Relaxed structures: NbZr2C

Biaxial strain was applied to NbZr2C in the (010) plane. Positive strain is tensile. Indices refer to the conventional cell of the ordered crystal (Cmcm). The atoms and the rest of the lattice relaxed, so that the only stress is the imposed one.

NbZr2C (Cmcm), relaxed in PBEsol:
{"group": "Cmcm", "cell": {"a": 3.137, "b": 10.906, "c": 7.576}, "sites": [["C", "4c", 0, 0.2627, 0.25], ["Nb", "4c", 0, 0.0957, 0.75], ["Zr", "8f", 0, 0.3585, 0.5657]]}

NbZr2C (Cmcm), relaxed in HSEsol:
{"group": "Cmcm", "cell": {"a": 3.134, "b": 10.926, "c": 7.574}, "sites": [["C", "4c", 0, 0.2645, 0.25], ["Nb", "4c", 0, 0.096, 0.75], ["Zr", "8f", 0, 0.3576, 0.5661]]}

NbZr2C (Cmcm), +1% biaxial strain in the (010) plane, relaxed in PBEsol:
{"group": "Cmcm", "cell": {"a": 3.168, "b": 10.831, "c": 7.652}, "sites": [["C", "4c", 0, 0.2628, 0.25], ["Nb", "4c", 0, 0.0959, 0.75], ["Zr", "8f", 0, 0.3586, 0.5655]]}

NbZr2C (Cmcm), +1% biaxial strain in the (010) plane, relaxed in r2SCAN:
{"group": "Cmcm", "cell": {"a": 3.193, "b": 10.92, "c": 7.789}, "sites": [["C", "4c", 0, 0.2635, 0.25], ["Nb", "4c", 0, 0.0972, 0.75], ["Zr", "8f", 0, 0.3587, 0.5654]]}

NbZr2C (Cmcm), +1% biaxial strain in the (010) plane, relaxed in HSE06:
{"group": "Cmcm", "cell": {"a": 3.179, "b": 10.899, "c": 7.766}, "sites": [["C", "4c", 0, 0.2639, 0.25], ["Nb", "4c", 0, 0.0981, 0.75], ["Zr", "8f", 0, 0.3584, 0.5655]]}

NbZr2C (Cmcm), +2% biaxial strain in the (010) plane, relaxed in PBEsol:
{"group": "Cmcm", "cell": {"a": 3.199, "b": 10.749, "c": 7.728}, "sites": [["C", "4c", 0, 0.2629, 0.25], ["Nb", "4c", 0, 0.0961, 0.75], ["Zr", "8f", 0, 0.3588, 0.5652]]}

NbZr2C (Cmcm), +2% biaxial strain in the (010) plane, relaxed in r2SCAN:
{"group": "Cmcm", "cell": {"a": 3.224, "b": 10.842, "c": 7.866}, "sites": [["C", "4c", 0, 0.2633, 0.25], ["Nb", "4c", 0, 0.0978, 0.75], ["Zr", "8f", 0, 0.359, 0.5649]]}

NbZr2C (Cmcm), +2% biaxial strain in the (010) plane, relaxed in HSE06:
{"group": "Cmcm", "cell": {"a": 3.211, "b": 10.822, "c": 7.843}, "sites": [["C", "4c", 0, 0.2638, 0.25], ["Nb", "4c", 0, 0.0986, 0.75], ["Zr", "8f", 0, 0.3587, 0.5651]]}

NbZr2C (Cmcm), +3% biaxial strain in the (010) plane, relaxed in PBEsol:
{"group": "Cmcm", "cell": {"a": 3.231, "b": 10.664, "c": 7.804}, "sites": [["C", "4c", 0, 0.2628, 0.25], ["Nb", "4c", 0, 0.0966, 0.75], ["Zr", "8f", 0, 0.3591, 0.5648]]}

NbZr2C (Cmcm), +3% biaxial strain in the (010) plane, relaxed in r2SCAN:
{"group": "Cmcm", "cell": {"a": 3.256, "b": 10.764, "c": 7.943}, "sites": [["C", "4c", 0, 0.2627, 0.25], ["Nb", "4c", 0, 0.0987, 0.75], ["Zr", "8f", 0, 0.3595, 0.5643]]}

NbZr2C (Cmcm), +3% biaxial strain in the (010) plane, relaxed in HSEsol:
{"group": "Cmcm", "cell": {"a": 3.227, "b": 10.697, "c": 7.804}, "sites": [["C", "4c", 0, 0.263, 0.25], ["Nb", "4c", 0, 0.0983, 0.75], ["Zr", "8f", 0, 0.3588, 0.5642]]}

NbZr2C (Cmcm), +3% biaxial strain in the (010) plane, relaxed in HSE06:
{"group": "Cmcm", "cell": {"a": 3.242, "b": 10.738, "c": 7.92}, "sites": [["C", "4c", 0, 0.2624, 0.25], ["Nb", "4c", 0, 0.0999, 0.75], ["Zr", "8f", 0, 0.3592, 0.5642]]}

NbZr2C (Cmcm), +3% biaxial strain in the (010) plane, other dimensions held, relaxed in PBEsol:
{"group": "Cmcm", "cell": {"a": 3.231, "b": 10.906, "c": 7.804}, "sites": [["C", "4c", 0, 0.2625, 0.25], ["Nb", "4c", 0, 0.0987, 0.75], ["Zr", "8f", 0, 0.3585, 0.5645]]}

NbZr2C (Cmcm), +3% biaxial strain in the (010) plane, other dimensions held, relaxed in r2SCAN:
{"group": "Cmcm", "cell": {"a": 3.256, "b": 10.996, "c": 7.943}, "sites": [["C", "4c", 0, 0.2635, 0.25], ["Nb", "4c", 0, 0.0999, 0.75], ["Zr", "8f", 0, 0.3586, 0.5645]]}

NbZr2C (Cmcm), +3% biaxial strain in the (010) plane, other dimensions held, relaxed in HSE06:
{"group": "Cmcm", "cell": {"a": 3.242, "b": 10.971, "c": 7.92}, "sites": [["C", "4c", 0, 0.2643, 0.25], ["Nb", "4c", 0, 0.1004, 0.75], ["Zr", "8f", 0, 0.3581, 0.5649]]}
